Crystal record: TaTiNb5V5 (P2/m)

TaTiNb5V5 was derived from TaV5 (P-3m1) by making a 1 + 1 superlattice of V and Nb (11-20) planes ({110} on the underlying cubic axes), then replacing 50% of the Ta by Ti in an ordered pattern.

Method
VASP relaxed the cell in r2SCAN, with PBE PAW potentials (Ti_sv, V_sv, Nb_sv, Ta_pv), a 500 eV cutoff, Gaussian smearing of 0.1 eV. A copy was also relaxed with PBEsol (GPAW), the machine-learned potential PET-OMAD-S and optPBE-vdW (VASP).

Computing times, on virtual CPUs of a shared Intel Xeon server
Method | k-points | One run
r2SCAN (VASP) | 7×6×4 | not given
r2SCAN (GPAW) | 7×6×4 | 8.1 min on 8 CPUs
PBEsol (GPAW) | 7×6×4 | 3.9 min on 8 CPUs
optPBE-vdW (VASP) | 7×6×4 | not given
PET-OMAD-S | n/a | under 1 s on 1 CPU
PBEsol+DMFT (w2dynamics) | 8×6×4 | not given
One run is the wall time to compute the 12-atom cell from scratch, at fixed geometry with those k-points, plus any analysis of its bands, orbitals and charges, which differs between methods. DMFT's k-points and times are for primitive cells, which can have fewer atoms, and one run covers its bands and all the iterations of its loop.

optPBE-vdW is a nonlocal van der Waals functional whose exchange was fitted to molecular dimers. The density of states is a broadened average over interpolated bands, and can be 20% or more from the value at the Fermi level itself.

Structure
The crystal is monoclinic (P2/m). Its primitive cell in POSCAR format:
TaTiNb5V5
1.0
0 0 4.3956
5.5634 0.0479 0
0.0673 7.8727 0
Nb V Ti Ta
5 5 1 1
Direct
0 0.5 0
0 0.829 0.6735
0 0.171 0.3265
0 0.332 0.6714
0 0.668 0.3286
0.5 0.5 0.5
0.5 0.8138 0.1617
0.5 0.1862 0.8383
0.5 0.314 0.158
0.5 0.686 0.842
0 0 0
0.5 0 0.5

Properties
Method | Formation energy (eV/atom) | Volume per atom (Å³) | Bulk modulus (GPa) | Density of states within 0.4 eV of E_F (states/eV per atom)
r2SCAN | 0.084 | 16.04 | n/a | 1.44
PBEsol | 0.075 | 15.62 | n/a | 1.52
PET-OMAD-S | 0.080 | 15.61 | 150 | n/a
optPBE-vdW | 0.075 | 16.24 | n/a | 1.57

It has no band gap in r2SCAN, and the states at the Fermi level are mainly V d and Nb d. Dynamical mean-field theory (PBEsol+DMFT in w2dynamics; U = 3 eV and J = 0.48 eV on Nb d; U = 3.7 eV and J = 0.57 eV on Ti d; U = 4.9 eV and J = 0.64 eV on V d) describes the paramagnet at 600 K. Such results depend on U and J. The paramagnet is a Fermi liquid. It has a mass enhancement of 1.3 and no large unscreened d moment.

Stability
At 0 K, PET-OMAD-S finds no imaginary vibration in a supercell of 48 atoms. In r2SCAN it is unstable against its elements.